Relaxed structures: MgZn2O3

Biaxial strain was applied to MgZn2O3 in the (001) plane. Positive strain is tensile. Indices refer to the conventional cell of the ordered crystal (Cmc21). On the hexagonal axes of the simpler crystal in which Mg and Zn aren't told apart, (001) is of the type {0001}. The atoms and the rest of the lattice relaxed, so that the only stress is the imposed one.

MgZn2O3 (Cmc21), relaxed in PBE (VASP):
{"group": "Cmc2_1", "cell": {"a": 3.297, "b": 17.039, "c": 5.264}, "sites": [["Mg", "4a", 0, 0.2225, 0.0026], ["O", "4a", 0, 0.112, 0.8818], ["O", "4a", 0, 0.2243, 0.3816], ["O", "4a", 0, 0.4436, 0.8796], ["Zn", "4a", 0, 0.1123, 0.4991], ["Zn", "4a", 0, 0.4448, 0.4962]]}

MgZn2O3 (Cmc21), -3% biaxial strain in the (001) plane, relaxed in PBE (VASP):
{"group": "P2_1", "cell": {"a": 3.198, "b": 5.408, "c": 8.417, "beta": 100.95}, "sites": [["Mg", "2a", 0.2227, 0.4915, 0.4454], ["O", "2a", 0.112, 0.6249, 0.2243], ["O", "2a", 0.2245, 0.1253, 0.4489], ["O", "2a", 0.4433, 0.6273, 0.8871], ["Zn", "2a", 0.1127, 0.9935, 0.2249], ["Zn", "2a", 0.445, 0.9964, 0.8898]]}

MgZn2O3 (Cmc21), -1.5% biaxial strain in the (001) plane, relaxed in PBE (VASP):
{"group": "Cmc2_1", "cell": {"a": 3.248, "b": 16.782, "c": 5.339}, "sites": [["Mg", "4a", 0, 0.2226, 0.0056], ["O", "4a", 0, 0.1121, 0.8784], ["O", "4a", 0, 0.2244, 0.378], ["O", "4a", 0, 0.4436, 0.8761], ["Zn", "4a", 0, 0.1124, 0.5029], ["Zn", "4a", 0, 0.4449, 0.4999]]}

MgZn2O3 (Cmc21), +1.5% biaxial strain in the (001) plane, relaxed in PBE (VASP):
{"group": "P2_1", "cell": {"a": 3.347, "b": 5.186, "c": 8.807, "beta": 100.95}, "sites": [["Mg", "2a", 0.2224, 0.5012, 0.4449], ["O", "2a", 0.1119, 0.6146, 0.2237], ["O", "2a", 0.2242, 0.1149, 0.4484], ["O", "2a", 0.4435, 0.6166, 0.8873], ["Zn", "2a", 0.1123, 0.0046, 0.2244], ["Zn", "2a", 0.4447, 0.0071, 0.8895]]}

MgZn2O3 (Cmc21), +3% biaxial strain in the (001) plane, relaxed in PBE (VASP):
{"group": "P2_1", "cell": {"a": 3.396, "b": 5.096, "c": 8.937, "beta": 100.95}, "sites": [["Mg", "2a", 0.2223, 0.5054, 0.4447], ["O", "2a", 0.1115, 0.6106, 0.2235], ["O", "2a", 0.2241, 0.1106, 0.4481], ["O", "2a", 0.4438, 0.6125, 0.8874], ["Zn", "2a", 0.112, 0.0088, 0.2241], ["Zn", "2a", 0.4451, 0.0112, 0.8895]]}

MgZn2O3 (Cmc21), +3% biaxial strain in the (001) plane, other dimensions held, relaxed in PBE (VASP):
{"group": "P2_1", "cell": {"a": 3.396, "b": 5.264, "c": 8.937, "beta": 100.95}, "sites": [["Mg", "2a", 0.2224, 0.5008, 0.4449], ["O", "2a", 0.1114, 0.6154, 0.2235], ["O", "2a", 0.224, 0.1151, 0.4479], ["O", "2a", 0.4438, 0.6173, 0.8875], ["Zn", "2a", 0.1119, 0.004, 0.224], ["Zn", "2a", 0.4453, 0.0065, 0.8896]]}
